Relaxed structures: HfTiO4

The amount of N in HfTiO4 was varied, by putting it in place of one O atom (next to 1 Hf and 2 Ti) in cells of 36, 24 and 12 atoms. In each cell the atoms and the lattice relaxed.

HfTiO4 (Cm), relaxed in PBE (Quantum ESPRESSO):
{"group": "Cm", "cell": {"a": 12.891, "b": 3.901, "c": 6.812, "beta": 107.33}, "sites": [["Hf", "2a", 0.1942, 0, 0.2918], ["Hf", "2a", 0.4009, 0.5, 0.2966], ["O", "2a", 0.061, 0, 0.3824], ["O", "2a", 0.1277, 0, 0.9897], ["O", "2a", 0.1434, 0.5, 0.7054], ["O", "2a", 0.2403, 0.5, 0.3545], ["O", "2a", 0.2647, 0, 0.6512], ["O", "2a", 0.3575, 0, 0.2809], ["O", "2a", 0.3647, 0.5, 0.9812], ["O", "2a", 0.4446, 0.5, 0.6337], ["Ti", "2a", 0.0996, 0, 0.715], ["Ti", "2a", 0.3013, 0.5, 0.7175]]}

N substituting for O (next to 1 Hf and 2 Ti) in HfTiO4 (Cm), 4.17% N, spin-polarized, relaxed in PBE (Quantum ESPRESSO):
36
Lattice="-1.6285 6.6345 -3.9069 -7.1501 3.3158 1.9238 5.5726 3.3277 5.8843" pbc="T T T"
O -4.871 7.391 -1.985
O -3.066 5.695 -0.068
O -2.906 8.78 -0.057
O -1.288 2.104 -0.038
Ti 1.054 6.118 0.015
O -6.052 6.155 -0.022
Hf -4.23 7.283 -0.033
O -0.022 7.488 -0.012
O -5.6 9.197 -0.001
Hf -0.997 9.283 -0.001
Ti -2.332 4.053 0.071
N -0.386 4.621 0.054
O 1.107 2.861 1.946
O -2.72 3.731 1.914
O -5.611 4.061 1.948
Hf -6.525 5.92 1.922
O 1.561 5.888 1.945
O -4.772 7.343 1.922
O -4.252 10.378 1.932
Ti -4.505 2.728 1.952
Ti 3.306 7.409 2.021
O 2.528 9.029 1.954
O -0.494 9.459 1.956
O 2.316 4.088 3.905
O -0.388 4.594 3.94
O -3.008 5.71 3.897
Ti 1.069 6.086 3.912
O 2.828 7.036 3.892
Hf -4.212 7.279 3.87
O -0.051 7.421 3.923
O -2.887 8.771 3.891
Hf -0.975 9.259 3.907
O -1.997 11.215 3.948
Ti -2.221 4.094 3.989
Hf 2.942 3.963 5.853
O 1.58 5.881 5.87

N substituting for O (next to 1 Hf and 2 Ti) in HfTiO4 (Cm), 6.25% N, spin-polarized, relaxed in PBE (Quantum ESPRESSO):
24
Lattice="-5.5536 -3.3326 1.9301 0.0246 0.0044 7.7982 -1.6001 6.6563 3.8978" pbc="T T T"
O -1.273 2.109 3.846
O -4.438 -0.483 3.887
Hf -2.611 0.637 3.877
O -3.982 2.561 3.909
Ti -2.305 4.076 3.948
Hf -4.912 -0.731 5.83
O -3.165 0.701 5.828
Ti -4.49 2.799 5.848
O -2.622 3.74 5.826
O -5.553 4.18 5.83
N -5.923 1.303 5.851
O -3.01 5.716 7.75
O -4.45 -0.46 7.779
Hf -2.611 0.646 7.778
O -1.277 2.132 7.801
O -3.985 2.566 7.767
Ti -2.219 4.105 7.817
Hf -4.925 -0.68 9.735
O -3.247 0.782 9.731
Ti -4.45 2.765 9.734
O -2.714 3.738 9.726
O -5.587 4.078 9.748
O -5.952 1.26 9.762
O -3.046 5.711 11.704

N substituting for O (next to 1 Hf and 2 Ti) in HfTiO4 (Cm), 12.5% N, spin-polarized, relaxed in PBE (Quantum ESPRESSO):
12
Lattice="0 0 -3.8913 5.5942 3.3502 1.9457 1.6203 -6.6836 0" pbc="T T T"
O 2.692 -3.771 -1.946
Hf 4.571 -2.7 -1.946
O 5.921 -1.231 -1.946
O 3.185 -0.768 -1.946
Ti 4.896 0.762 -1.946
O 4.098 2.375 -1.946
Hf 2.235 -4.058 0
O 3.975 -2.608 0
N 1.221 -2.024 0
Ti 2.698 -0.542 0
O 4.54 0.411 0
O 1.635 0.838 0
